Relaxed structures: BaBiN3

Superlattices of BaBiN3 and BaScN3 were built with (001) interfaces. Each has n planes of Bi and then n of Sc, and n was varied. Each stands free: its atoms and lattice relaxed, so the two kinds of layer share one in-plane lattice. The two pure crystals are given unstrained, in the same structure.

BaBiN3 (Pm-3m), unstable to distortion according to a learned potential, relaxed in r2SCAN+SOC:
{"group": "Pm-3m", "cell": {"a": 4.377}, "sites": [["Ba", "1a", 0, 0, 0], ["Bi", "1b", 0.5, 0.5, 0.5], ["N", "3c", 0, 0.5, 0.5]]}

BaBiN3 (Pm-3m), unstable to distortion according to a learned potential, relaxed in HISS:
{"group": "Pm-3m", "cell": {"a": 4.3}, "sites": [["Ba", "1a", 0, 0, 0], ["Bi", "1b", 0.5, 0.5, 0.5], ["N", "3c", 0, 0.5, 0.5]]}

Ba2ScBiN6 (P4/mmm), 1 + 1 superlattice, unstable to distortion according to a learned potential, relaxed in PBEsol:
{"group": "P4/mmm", "cell": {"a": 4.306, "c": 8.502}, "sites": [["Ba", "2g", 0, 0, 0.2431], ["Bi", "1d", 0.5, 0.5, 0.5], ["N", "2e", 0, 0.5, 0.5], ["N", "2f", 0, 0.5, 0], ["N", "2h", 0.5, 0.5, 0.2464], ["Sc", "1c", 0.5, 0.5, 0]]}

Ba2ScBiN6 (P4/mmm), 1 + 1 superlattice, unstable to distortion according to a learned potential, relaxed in r2SCAN+SOC:
{"group": "P4/mmm", "cell": {"a": 4.34, "c": 8.564}, "sites": [["Ba", "2g", 0, 0, 0.2448], ["Bi", "1d", 0.5, 0.5, 0.5], ["N", "2e", 0, 0.5, 0.5], ["N", "2f", 0, 0.5, 0], ["N", "2h", 0.5, 0.5, 0.248], ["Sc", "1c", 0.5, 0.5, 0]]}

Ba2ScBiN6 (P4/mmm), 1 + 1 superlattice, unstable to distortion according to a learned potential, relaxed in HSE06:
{"group": "P4/mmm", "cell": {"a": 4.322, "c": 8.536}, "sites": [["Ba", "2g", 0, 0, 0.2467], ["Bi", "1d", 0.5, 0.5, 0.5], ["N", "2e", 0, 0.5, 0.5], ["N", "2f", 0, 0.5, 0], ["N", "2h", 0.5, 0.5, 0.2487], ["Sc", "1c", 0.5, 0.5, 0]]}

Ba2ScBiN6 (P4/mmm), 1 + 1 superlattice, unstable to distortion according to a learned potential, relaxed in HISS (doubtful: the cells may be in different spin or electronic states, so their differences needn't come from the stated change):
{"group": "P4/mmm", "cell": {"a": 4.359, "c": 8.383}, "sites": [["Ba", "2g", 0, 0, 0.2477], ["Bi", "1d", 0.5, 0.5, 0.5], ["N", "2e", 0, 0.5, 0.5], ["N", "2f", 0, 0.5, 0], ["N", "2h", 0.5, 0.5, 0.2446], ["Sc", "1c", 0.5, 0.5, 0]]}

Ba2ScBiN6 (P4/mmm), 2 + 2 superlattice, relaxed in r2SCAN:
{"group": "P4/mmm", "cell": {"a": 4.334, "c": 17.228}, "sites": [["Ba", "1a", 0, 0, 0], ["Ba", "1b", 0, 0, 0.5], ["Ba", "2g", 0, 0, 0.2449], ["Bi", "2h", 0.5, 0.5, 0.373], ["N", "1c", 0.5, 0.5, 0], ["N", "1d", 0.5, 0.5, 0.5], ["N", "2h", 0.5, 0.5, 0.2469], ["N", "4i", 0, 0.5, 0.1208], ["N", "4i", 0, 0.5, 0.37], ["Sc", "2h", 0.5, 0.5, 0.1239]]}

Ba2ScBiN6 (P4/mmm), 2 + 2 superlattice, relaxed in PBEsol:
{"group": "P4/mmm", "cell": {"a": 4.299, "c": 17.097}, "sites": [["Ba", "1a", 0, 0, 0], ["Ba", "1b", 0, 0, 0.5], ["Ba", "2g", 0, 0, 0.2437], ["Bi", "2h", 0.5, 0.5, 0.3728], ["N", "1c", 0.5, 0.5, 0], ["N", "1d", 0.5, 0.5, 0.5], ["N", "2h", 0.5, 0.5, 0.2457], ["N", "4i", 0, 0.5, 0.1203], ["N", "4i", 0, 0.5, 0.368], ["Sc", "2h", 0.5, 0.5, 0.1233]]}

Ba2ScBiN6 (P4/mmm), 2 + 2 superlattice, relaxed in r2SCAN+SOC:
{"group": "P4/mmm", "cell": {"a": 4.334, "c": 17.221}, "sites": [["Ba", "1a", 0, 0, 0], ["Ba", "1b", 0, 0, 0.5], ["Ba", "2g", 0, 0, 0.2451], ["Bi", "2h", 0.5, 0.5, 0.3729], ["N", "1c", 0.5, 0.5, 0], ["N", "1d", 0.5, 0.5, 0.5], ["N", "2h", 0.5, 0.5, 0.247], ["N", "4i", 0, 0.5, 0.1208], ["N", "4i", 0, 0.5, 0.3702], ["Sc", "2h", 0.5, 0.5, 0.1238]]}

Ba2ScBiN6 (P4/mmm), 2 + 2 superlattice, relaxed in HSE06:
{"group": "P4/mmm", "cell": {"a": 4.315, "c": 17.149}, "sites": [["Ba", "1a", 0, 0, 0], ["Ba", "1b", 0, 0, 0.5], ["Ba", "2g", 0, 0, 0.2456], ["Bi", "2h", 0.5, 0.5, 0.374], ["N", "1c", 0.5, 0.5, 0], ["N", "1d", 0.5, 0.5, 0.5], ["N", "2h", 0.5, 0.5, 0.2479], ["N", "4i", 0, 0.5, 0.1194], ["N", "4i", 0, 0.5, 0.3679], ["Sc", "2h", 0.5, 0.5, 0.1245]]}

Ba2ScBiN6 (P4/mmm), 2 + 2 superlattice, relaxed in HISS (doubtful: the cells may be in different spin or electronic states, so their differences needn't come from the stated change):
{"group": "P4/mmm", "cell": {"a": 4.364, "c": 16.803}, "sites": [["Ba", "1a", 0, 0, 0], ["Ba", "1b", 0, 0, 0.5], ["Ba", "2g", 0, 0, 0.2479], ["Bi", "2h", 0.5, 0.5, 0.3712], ["N", "1c", 0.5, 0.5, 0], ["N", "1d", 0.5, 0.5, 0.5], ["N", "2h", 0.5, 0.5, 0.2446], ["N", "4i", 0, 0.5, 0.1199], ["N", "4i", 0, 0.5, 0.3737], ["Sc", "2h", 0.5, 0.5, 0.1237]]}

BaScN3 (Pm-3m), relaxed in PBEsol:
{"group": "Pm-3m", "cell": {"a": 4.23}, "sites": [["Ba", "1a", 0, 0, 0], ["N", "3c", 0, 0.5, 0.5], ["Sc", "1b", 0.5, 0.5, 0.5]]}

BaScN3 (Pm-3m), relaxed in r2SCAN+SOC:
{"group": "Pm-3m", "cell": {"a": 4.278}, "sites": [["Ba", "1a", 0, 0, 0], ["N", "3c", 0, 0.5, 0.5], ["Sc", "1b", 0.5, 0.5, 0.5]]}

BaScN3 (Pm-3m), relaxed in HSE06:
{"group": "Pm-3m", "cell": {"a": 4.272}, "sites": [["Ba", "1a", 0, 0, 0], ["N", "3c", 0, 0.5, 0.5], ["Sc", "1b", 0.5, 0.5, 0.5]]}

BaScN3 (Pm-3m), relaxed in HISS:
{"group": "Pm-3m", "cell": {"a": 4.269}, "sites": [["Ba", "1a", 0, 0, 0], ["N", "3c", 0, 0.5, 0.5], ["Sc", "1b", 0.5, 0.5, 0.5]]}
